Crystal record: Mn3AgZn2 (Cmmm)

Mn3AgZn2 was modelled from Mn3AuZn2 (Cmmm; itself made from MnZn by substitution) by replacing Au by Ag.

How was it computed?
We optimised the atoms and lattice with plane-wave PBEsol in GPAW, keeping the symmetry. For comparison we relaxed it with the machine-learned potential MACE-MPA-0 and r2SCAN (VASP).

Computing times, on virtual CPUs of a shared server
Method | k-points | One run
PBEsol (GPAW) | 11×11×10 | 7.1 min on 8 CPUs
r2SCAN (VASP) | 11×11×10 | not given
MACE-MPA-0 | n/a | under 1 s on 1 CPU
One run is the wall time to compute the 6-atom cell from scratch, at fixed geometry with those k-points, plus any analysis of its bands, orbitals and charges, which differs between methods.

The density of states is a broadened average over interpolated bands, and can be 20% or more from the value at the Fermi level itself. The formation energy's elemental references include antiferromagnetic fcc Mn. The spins were started parallel, and another order may lie lower.

Where are the atoms?
The crystal is orthorhombic (Cmmm). Its primitive cell in POSCAR format:
Mn3AgZn2
1.0
1.9209 -5.7761 0
1.9209 5.7761 0
0 0 3.7203
Mn Zn Ag
3 2 1
Direct
0 0 0
0.3282 0.6718 0
0.6718 0.3282 0
0.8328 0.1672 0.5
0.1672 0.8328 0.5
0.5 0.5 0.5

What does the calculation predict?
Property | PBEsol | MACE-MPA-0 | r2SCAN
Formation energy (eV/atom) | 0.246 | 0.130 | n/a
Spin moment per atom (μB) | 1.60 | n/a | 1.95
Volume per atom (Å³) | 13.76 | 14.75 | 15.10
Bulk modulus (GPa) | n/a | 96 | n/a
Density of states at E_F (states/eV per atom) | 0.91 | n/a | 0.42

It has no band gap in PBEsol, and the states at the Fermi level are mainly Mn d.

What is known of its stability?
At 0 K, MACE-MPA-0 finds no imaginary vibration in a supercell of 48 atoms. In PBEsol it is unstable against its elements.